Crystal record: AgCu3 (R-3m)

The starting structure is a calculated one from the Open Quantum Materials Database.

Our DFT code relaxed the cell in r2SCAN, with our DFT code's soft PAW datasets, plane waves to 500 eV, Gaussian smearing of 0.1 eV. A copy was also relaxed with PBEsol (our DFT code) and the machine-learned potential PET-OMat-S.

Computing times, on virtual CPUs of a shared AMD EPYC server
Method | k-points | One run
r2SCAN (our DFT code) | 17×17×17 | 3 min on 2 CPUs
r2SCAN (VASP) | 17×17×17 | not given
PBEsol (our DFT code) | 17×17×17 | 1.8 min on 2 CPUs
r2SCAN+D3(BJ)-ATM (our DFT code) | 17×17×17 | 1.8 min on 2 CPUs
PET-OMat-S | n/a | under 1 s on 1 CPU
One run is the wall time to compute the 8-atom cell from scratch, at fixed geometry with those k-points, plus any analysis of its bands, orbitals and charges, which differs between methods.

The density of states is a broadened average over interpolated bands, and can be 20% or more from the value at the Fermi level itself.

Formation energy (eV/atom): r2SCAN gives 0.101, PBEsol gives 0.092, PET-OMat-S gives 0.088
Volume per atom (Å³): r2SCAN gives 13.08, PBEsol gives 12.84, PET-OMat-S gives 13.48
Bulk modulus (GPa): PBEsol gives 149, PET-OMat-S gives 122
Density of states at E_F (states/eV per atom): r2SCAN gives 0.28, PBEsol gives 0.29
Shear modulus (GPa): PBEsol gives 46, PET-OMat-S gives 34
Debye temperature from elasticity (K): PBEsol gives 311, PET-OMat-S gives 272
Highest phonon at Γ (cm⁻¹): PBEsol gives 260, PET-OMat-S gives 246

It has no band gap in r2SCAN.

A sample of this composition has been made, with a cell that fits Fm-3m (Klement, 1962).

At 0 K, PBEsol finds no imaginary vibration at the zone centre. In r2SCAN it is unstable against its elements.

Trigonal, R-3m (No. 166, hexagonal axes), with a = 2.670 Å, c = 50.852 Å
Cu 6c (0, 0, 0.0583), 6c (0, 0, 0.3139), 6c (0, 0, 0.4304)
Ag 6c (0, 0, 0.1917)